Crystal record: In8Se5S3 (Pm)

The starting structure is that of InSe (P6_3/mmc), with 3/8 of the Se replaced by S in one ordered arrangement.

How was it computed?
The geometry is from PBE+D3(BJ) (our DFT code, 420 eV cutoff) under symmetry constraints. Single-point runs followed with the hybrid HSE06@PBE (GPAW). Values from the machine-learned potential PET-OMat-S+D3(BJ) follow a separate relaxation.

Computing times, on virtual CPUs of a shared Intel Xeon (Granite Rapids) server
Method | k-points | One run
PBE+D3(BJ) (our DFT code) | 4×6×2 | 2.8 min on 2 CPUs
r2SCAN+rVV10 (our DFT code) | 4×6×2 | 5.2 min on 2 CPUs
HSE06@PBE (GPAW) | 2×4×1 | not given
PET-OMat-S+D3(BJ) | n/a | under 1 s on 1 CPU
One run is the wall time to compute the 16-atom cell from scratch, at fixed geometry with those k-points, plus any analysis of its bands, orbitals and charges, which differs between methods.

The formation energy's elemental references include the S8 molecule.

What does the calculation predict?
Property | Method and value
Band gap (eV) | PBE+D3(BJ) gives 0.52, HSE06@PBE gives 1.18
Formation energy (eV/atom) | PBE+D3(BJ) gives −0.518, PET-OMat-S+D3(BJ) gives −0.529
Volume per atom (Å³) | PBE+D3(BJ) gives 28.40, PET-OMat-S+D3(BJ) gives 28.32
Bulk modulus (GPa) | PET-OMat-S+D3(BJ) gives 28

In PBE+D3(BJ) the gap is direct; the valence edge is mainly Se p and S p.

What is known of its stability?
At 0 K, PET-OMat-S+D3(BJ) finds no imaginary vibration in a supercell of 64 atoms.

Where are the atoms?
The crystal is monoclinic (Pm). Its primitive cell in extended XYZ format, in Å:
16
Lattice="6.8801 0 0.0168 0 -3.9751 0 -0.0412 0 -16.6177" pbc="T T T"
S 4.556 -1.988 -6.67
S 1.105 0 -1.594
S 2.289 -1.988 -15.042
Se 5.719 0 -9.772
Se 4.556 -1.988 -1.43
Se 5.727 0 -15.181
Se 2.273 -1.988 -9.78
Se 1.132 0 -6.845
In 5.69 0 -5.541
In 4.553 -1.988 -13.874
In 4.57 -1.988 -11.084
In 5.721 0 -2.745
In 2.284 -1.988 -5.517
In 1.163 0 -13.904
In 1.137 0 -11.109
In 2.238 -1.988 -2.72